Ge4SeS3 (R3m)

This crystal was built from GeTe (R3m) by replacing Te by S, then replacing 25% of the S by Se in an ordered pattern.

Method
rVV10: plane-wave DFT (our DFT code), gave the structure
GLLB-SC: DFT with a model potential (GPAW), at the rVV10 geometry

Computing times, on virtual CPUs of a shared Intel Xeon (Granite Rapids) server
Method | k-points | One run
rVV10 (our DFT code) | 5×5×5 | 76 s on 1 CPU
GLLB-SC (GPAW) | 5×5×5 | not given
G0W0@PBE (VASP) | 2×2×2 | not given
One run is the wall time to compute the 8-atom cell from scratch, at fixed geometry with those k-points, plus any analysis of its bands, orbitals and charges, which differs between methods.

The formation energy's elemental references include the S8 molecule. In rVV10, the valence edge lies off the points of symmetry and was only roughly located, which at times puts the hole mass 10% or more off. The geometry comes from the rVV10 functional, which tends to make lattice constants too large, by up to about 3%.

Structure
data_Ge4SeS3
_symmetry_space_group_name_H-M 'R3m'
_symmetry_Int_Tables_number 160
_cell_length_a 7.769
_cell_length_b 7.769
_cell_length_c 10.422
_cell_angle_alpha 90
_cell_angle_beta 90
_cell_angle_gamma 120
loop_
_atom_site_label
_atom_site_fract_x
_atom_site_fract_y
_atom_site_fract_z
Ge1 0 0 0.9898
Ge2 0.1619 0.3237 0.3237
Se1 0 0 0.5216
S1 0.3313 0.1656 0.2005

Properties
Property | rVV10 | GLLB-SC
Band gap (eV) | 0.52 | 0.91
Formation energy (eV/atom) | −0.373 | n/a
Volume per atom (Å³) | 22.70 | n/a
Bulk modulus (GPa) | 40 | n/a
Harmonic-mean electron mass (m_e) | 0.340 | 0.337
Harmonic-mean hole mass (m_e) | 0.41 | 0.42
Shear modulus (GPa) | 22 | n/a

In rVV10 the gap is nearly direct in this ordered cell; the valence edge is mainly Se p and Ge s; the conduction edge is mainly Ge p. Local-orbital rev-vdW-DF2 in the program CP2K disagrees on the harmonic-mean hole mass, giving 0.21 m_e.

Stability
The polar vibrations of monochalcogenides of Ge, Sn or Pb are sensitive to the pseudopotential, the basis and, with a narrow gap or none, the k-mesh. Under one functional, two programs can differ on them by tens of cm⁻¹, and even on whether the cell is stable, so a difference between methods needn't come from the functional. At 0 K, rVV10 finds no imaginary vibration at the zone centre. Its rVV10 energy of mixing from GeS and GeSe in the R3m structure is +6 meV/atom.